Relaxed structures: Ti2Sn3S4Se6

Sheets with different numbers of layers were taken from layered Ti2Sn3S4Se6, stacked as in the bulk. Each sheet stands free in vacuum, and its atoms and in-plane lattice relaxed.

Ti2Sn3S4Se6 (Cm), relaxed in rVV10 (our DFT code):
{"group": "Cm", "cell": {"a": 22.645, "b": 3.735, "c": 8.942, "beta": 106.18}, "sites": [["S", "2a", 0.0764, 0.5, 0.0904], ["S", "2a", 0.1161, 0.5, 0.5196], ["S", "2a", 0.2871, 0.5, 0.6775], ["S", "2a", 0.3857, 0, 0.4599], ["Se", "2a", 0.0064, 0, 0.7299], ["Se", "2a", 0.1866, 0, 0.8978], ["Se", "2a", 0.211, 0, 0.3028], ["Se", "2a", 0.3195, 0.5, 0.0973], ["Se", "2a", 0.4194, 0, 0.9217], ["Se", "2a", 0.4838, 0.5, 0.2953], ["Sn", "2a", 0.0956, 0.5, 0.792], ["Sn", "2a", 0.2018, 0, 0.6009], ["Sn", "2a", 0.3033, 0.5, 0.3952], ["Ti", "2a", 0.006, 0, 0.037], ["Ti", "2a", 0.4015, 0, 0.1826]]}

Ti2Sn3S4Se6 (Cm), relaxed in vdW-DF-cx (SIESTA):
{"group": "Cm", "cell": {"a": 22.476, "b": 3.695, "c": 8.881, "beta": 105.29}, "sites": [["S", "2a", 0.076, 0.5, 0.0884], ["S", "2a", 0.1161, 0.5, 0.5203], ["S", "2a", 0.2873, 0.5, 0.6777], ["S", "2a", 0.3863, 0, 0.46], ["Se", "2a", 0.0063, 0, 0.7286], ["Se", "2a", 0.1865, 0, 0.8987], ["Se", "2a", 0.2112, 0, 0.303], ["Se", "2a", 0.3199, 0.5, 0.0977], ["Se", "2a", 0.419, 0, 0.9211], ["Se", "2a", 0.4842, 0.5, 0.2951], ["Sn", "2a", 0.0957, 0.5, 0.7955], ["Sn", "2a", 0.2017, 0, 0.6017], ["Sn", "2a", 0.3032, 0.5, 0.3935], ["Ti", "2a", 0.0047, 0, 0.0329], ["Ti", "2a", 0.4019, 0, 0.1858]]}

A sheet of Ti2Sn3S4Se6 (Cm), 1 layer, relaxed in r2SCAN+D3(BJ) (our DFT code):
15
Lattice="16.0111 -0.0043 0 -0.4177 3.6376 0 0 0 16.2645" pbc="T T F"
Se 4.025 0.462 6.533
Se 7.154 2.664 6.481
S 10.568 1.213 6.717
Se 13.666 3.412 6.69
Se 0.76 1.93 6.755
Ti 2.854 2.17 8.034
Sn 6.246 0.717 8.088
Sn 9.255 2.905 8.15
Sn 12.681 1.456 8.16
Ti 0.107 0.012 8.43
S 4.939 2.41 9.462
S 8.353 0.959 9.574
S 14.906 1.712 9.632
Se 2.23 0.256 9.67
Se 11.408 3.153 9.794

A sheet of Ti2Sn3S4Se6 (Cm), 1 layer, relaxed in rVV10 (our DFT code):
15
Lattice="16.2932 -0.0025 0 -0.4246 3.6979 0 0 0 16.2645" pbc="T T F"
Se 7.271 2.708 6.427
Se 4.061 0.466 6.489
S 10.756 1.235 6.662
Se 13.975 3.478 6.694
Se 0.75 1.959 6.765
Ti 2.88 2.204 7.998
Sn 6.337 0.728 8.083
Sn 12.892 1.48 8.129
Sn 9.406 2.953 8.131
Ti 0.13 0.015 8.529
S 4.993 2.447 9.465
S 8.495 0.975 9.59
Se 2.31 0.265 9.698
S 15.216 1.747 9.693
Se 11.61 3.207 9.817

A sheet of Ti2Sn3S4Se6 (Cm), 1 layer, relaxed in vdW-DF-cx (SIESTA):
15
Lattice="16.0992 -0.0062 0 -0.4204 3.6614 0 0 0 16.2645" pbc="T T F"
Se 7.192 2.681 6.443
Se 4.021 0.462 6.488
S 10.63 1.221 6.691
Se 0.757 1.942 6.726
Se 13.781 3.437 6.669
Ti 2.859 2.183 8.012
Sn 6.253 0.718 8.079
Sn 12.761 1.465 8.161
Sn 9.299 2.923 8.165
Ti 0.125 0.014 8.451
S 4.916 2.419 9.48
S 8.378 0.962 9.619
Se 2.262 0.26 9.688
S 15.036 1.727 9.654
Se 11.481 3.173 9.845

A sheet of Ti2Sn3S4Se6 (Cm), 2 layers, relaxed in r2SCAN+D3(BJ) (our DFT code):
30
Lattice="16.0148 -0.0042 0 -0.4178 3.6382 0 0 0 22.2419" pbc="T T F"
Se 7.148 2.664 6.445
Se 4.035 0.463 6.551
S 10.568 1.213 6.62
Se 13.714 3.418 6.597
Se 0.813 1.936 6.728
Sn 12.699 1.458 8.038
Sn 6.255 0.718 8.066
Ti 2.872 2.173 8.074
Sn 9.268 2.907 8.069
Ti 0.125 0.014 8.382
S 8.383 0.963 9.517
S 4.971 2.414 9.465
S 14.909 1.712 9.557
Se 2.217 0.255 9.678
Se 11.433 3.156 9.675
Se 10.489 1.204 12.588
Se 13.605 3.405 12.569
Se 4.506 0.517 12.664
Se 7.223 2.672 12.728
S 0.983 1.956 12.753
Ti 9.289 2.91 14.047
Sn 0.113 0.013 14.213
Sn 12.7 1.458 14.18
Sn 3.124 2.202 14.153
Ti 6.554 0.753 14.39
S 11.365 3.148 15.522
S 14.818 1.701 15.649
S 5.344 2.457 15.6
Se 8.647 0.993 15.677
Se 2.289 0.263 15.806

A sheet of Ti2Sn3S4Se6 (Cm), 2 layers, relaxed in rVV10 (our DFT code):
30
Lattice="16.3244 -0.002 0 -0.4253 3.7041 0 0 0 22.2419" pbc="T T F"
Se 7.285 2.713 6.436
Se 4.089 0.469 6.541
S 10.764 1.236 6.611
Se 14.04 3.489 6.62
Se 0.821 1.971 6.746
Sn 12.931 1.485 8.03
Sn 6.356 0.73 8.097
Ti 2.906 2.21 8.072
Sn 9.435 2.96 8.104
Ti 0.15 0.017 8.476
S 5.03 2.454 9.506
S 8.53 0.979 9.585
S 15.26 1.752 9.625
Se 2.292 0.263 9.731
Se 11.668 3.216 9.736
Se 10.652 1.223 12.514
Se 13.862 3.468 12.495
Se 4.652 0.534 12.623
S 0.998 1.991 12.681
Se 7.342 2.72 12.695
Ti 9.438 2.96 13.983
Sn 3.174 2.241 14.088
Sn 0.105 0.012 14.182
Sn 12.928 1.485 14.154
Ti 6.697 0.769 14.442
S 11.546 3.202 15.496
S 15.095 1.733 15.648
S 5.492 2.507 15.612
Se 8.846 1.016 15.67
Se 2.341 0.269 15.802

A sheet of Ti2Sn3S4Se6 (Cm), 2 layers, relaxed in vdW-DF-cx (SIESTA):
30
Lattice="16.1262 -0.0057 0 -0.421 3.6665 0 0 0 22.2419" pbc="T T F"
Se 7.192 2.683 6.447
Se 4.039 0.464 6.553
S 10.638 1.222 6.623
Se 13.854 3.448 6.599
Se 0.821 1.952 6.73
Sn 6.27 0.72 8.099
Sn 12.796 1.469 8.054
Ti 2.881 2.188 8.102
Sn 9.324 2.928 8.118
Ti 0.141 0.016 8.426
S 4.953 2.426 9.53
S 8.421 0.967 9.604
S 15.062 1.729 9.605
Se 2.242 0.257 9.738
Se 11.529 3.181 9.749
Se 10.526 1.209 12.522
Se 13.698 3.43 12.492
Se 4.589 0.527 12.601
S 0.99 1.971 12.68
Se 7.271 2.692 12.673
Ti 9.34 2.93 14.012
Sn 12.763 1.466 14.136
Sn 3.155 2.22 14.102
Sn 0.11 0.013 14.188
Ti 6.616 0.76 14.385
S 11.396 3.166 15.508
S 5.424 2.48 15.584
Se 8.723 1.002 15.677
S 14.903 1.711 15.655
Se 2.32 0.266 15.809
